Relaxed structures: MgSc2Hf

In MgSc2Hf, every Mg atom was replaced by Al, Zn or In. Each began in the structure of MgSc2Hf, and the atoms and the lattice relaxed within its symmetry.

MgSc2Hf (P4/mmm), relaxed in rVV10 (Quantum ESPRESSO):
{"group": "P4/mmm", "cell": {"a": 3.239, "c": 8.845}, "sites": [["Hf", "1d", 0.5, 0.5, 0.5], ["Mg", "1c", 0.5, 0.5, 0], ["Sc", "2g", 0, 0, 0.2551]]}

MgSc2Hf (P4/mmm), relaxed in MS1 (VASP):
{"group": "P4/mmm", "cell": {"a": 3.247, "c": 8.909}, "sites": [["Hf", "1d", 0.5, 0.5, 0.5], ["Mg", "1c", 0.5, 0.5, 0], ["Sc", "2g", 0, 0, 0.2578]]}

MgSc2Hf (P4/mmm), relaxed in r2SCAN+SOC (our DFT code):
{"group": "P4/mmm", "cell": {"a": 3.255, "c": 8.83}, "sites": [["Hf", "1d", 0.5, 0.5, 0.5], ["Mg", "1c", 0.5, 0.5, 0], ["Sc", "2g", 0, 0, 0.2571]]}

MgSc2Hf (P4/mmm), relaxed in HSE06 (our DFT code):
{"group": "P4/mmm", "cell": {"a": 3.264, "c": 8.867}, "sites": [["Hf", "1d", 0.5, 0.5, 0.5], ["Mg", "1c", 0.5, 0.5, 0], ["Sc", "2g", 0, 0, 0.2558]]}

AlSc2Hf (P4/mmm), relaxed in PBEsol (our DFT code):
{"group": "P4/mmm", "cell": {"a": 3.183, "c": 8.169}, "sites": [["Al", "1c", 0.5, 0.5, 0], ["Hf", "1d", 0.5, 0.5, 0.5], ["Sc", "2g", 0, 0, 0.2339]]}

AlSc2Hf (P4/mmm), relaxed in rVV10 (Quantum ESPRESSO):
{"group": "P4/mmm", "cell": {"a": 3.221, "c": 8.22}, "sites": [["Al", "1c", 0.5, 0.5, 0], ["Hf", "1d", 0.5, 0.5, 0.5], ["Sc", "2g", 0, 0, 0.2317]]}

AlSc2Hf (P4/mmm), relaxed in r2SCAN+SOC (our DFT code):
{"group": "P4/mmm", "cell": {"a": 3.228, "c": 8.181}, "sites": [["Al", "1c", 0.5, 0.5, 0], ["Hf", "1d", 0.5, 0.5, 0.5], ["Sc", "2g", 0, 0, 0.2321]]}

AlSc2Hf (P4/mmm), relaxed in HSE06 (our DFT code):
{"group": "P4/mmm", "cell": {"a": 3.264, "c": 8.08}, "sites": [["Al", "1c", 0.5, 0.5, 0], ["Hf", "1d", 0.5, 0.5, 0.5], ["Sc", "2g", 0, 0, 0.23]]}

ZnSc2Hf (P4/mmm), relaxed in PBEsol (our DFT code):
{"group": "P4/mmm", "cell": {"a": 3.172, "c": 8.005}, "sites": [["Hf", "1d", 0.5, 0.5, 0.5], ["Sc", "2g", 0, 0, 0.2268], ["Zn", "1c", 0.5, 0.5, 0]]}

ZnSc2Hf (P4/mmm), relaxed in rVV10 (Quantum ESPRESSO):
{"group": "P4/mmm", "cell": {"a": 3.218, "c": 8.109}, "sites": [["Hf", "1d", 0.5, 0.5, 0.5], ["Sc", "2g", 0, 0, 0.2273], ["Zn", "1c", 0.5, 0.5, 0]]}

ZnSc2Hf (P4/mmm), relaxed in r2SCAN+SOC (our DFT code):
{"group": "P4/mmm", "cell": {"a": 3.208, "c": 8.106}, "sites": [["Hf", "1d", 0.5, 0.5, 0.5], ["Sc", "2g", 0, 0, 0.2248], ["Zn", "1c", 0.5, 0.5, 0]]}

ZnSc2Hf (P4/mmm), relaxed in HSE06 (our DFT code):
{"group": "P4/mmm", "cell": {"a": 3.23, "c": 8.174}, "sites": [["Hf", "1d", 0.5, 0.5, 0.5], ["Sc", "2g", 0, 0, 0.2267], ["Zn", "1c", 0.5, 0.5, 0]]}

InSc2Hf (P4/mmm), relaxed in rVV10 (Quantum ESPRESSO):
{"group": "P4/mmm", "cell": {"a": 3.29, "c": 8.47}, "sites": [["Hf", "1d", 0.5, 0.5, 0.5], ["In", "1c", 0.5, 0.5, 0], ["Sc", "2g", 0, 0, 0.2468]]}

InSc2Hf (P4/mmm), relaxed in MS1 (VASP):
{"group": "P4/mmm", "cell": {"a": 3.287, "c": 8.434}, "sites": [["Hf", "1d", 0.5, 0.5, 0.5], ["In", "1c", 0.5, 0.5, 0], ["Sc", "2g", 0, 0, 0.2457]]}

ZnSc2Hf (P4/mmm), held on the lattice of MgSc2Hf, relaxed in r2SCAN (our DFT code):
{"group": "P4/mmm", "cell": {"a": 3.253, "c": 8.858}, "sites": [["Hf", "1d", 0.5, 0.5, 0.5], ["Sc", "2g", 0, 0, 0.228], ["Zn", "1c", 0.5, 0.5, 0]]}

ZnSc2Hf (P4/mmm), held on the lattice of MgSc2Hf, relaxed in PBEsol (our DFT code):
{"group": "P4/mmm", "cell": {"a": 3.202, "c": 8.821}, "sites": [["Hf", "1d", 0.5, 0.5, 0.5], ["Sc", "2g", 0, 0, 0.2318], ["Zn", "1c", 0.5, 0.5, 0]]}

ZnSc2Hf (P4/mmm), held on the lattice of MgSc2Hf, relaxed in rVV10 (Quantum ESPRESSO):
{"group": "P4/mmm", "cell": {"a": 3.239, "c": 8.847}, "sites": [["Hf", "1d", 0.5, 0.5, 0.5], ["Sc", "2g", 0, 0, 0.2329], ["Zn", "1c", 0.5, 0.5, 0]]}

ZnSc2Hf (P4/mmm), held on the lattice of MgSc2Hf, relaxed in r2SCAN+SOC (our DFT code):
{"group": "P4/mmm", "cell": {"a": 3.255, "c": 8.83}, "sites": [["Hf", "1d", 0.5, 0.5, 0.5], ["Sc", "2g", 0, 0, 0.2283], ["Zn", "1c", 0.5, 0.5, 0]]}

ZnSc2Hf (P4/mmm), held on the lattice of MgSc2Hf, relaxed in HSE06 (our DFT code):
{"group": "P4/mmm", "cell": {"a": 3.263, "c": 8.871}, "sites": [["Hf", "1d", 0.5, 0.5, 0.5], ["Sc", "2g", 0, 0, 0.2336], ["Zn", "1c", 0.5, 0.5, 0]]}
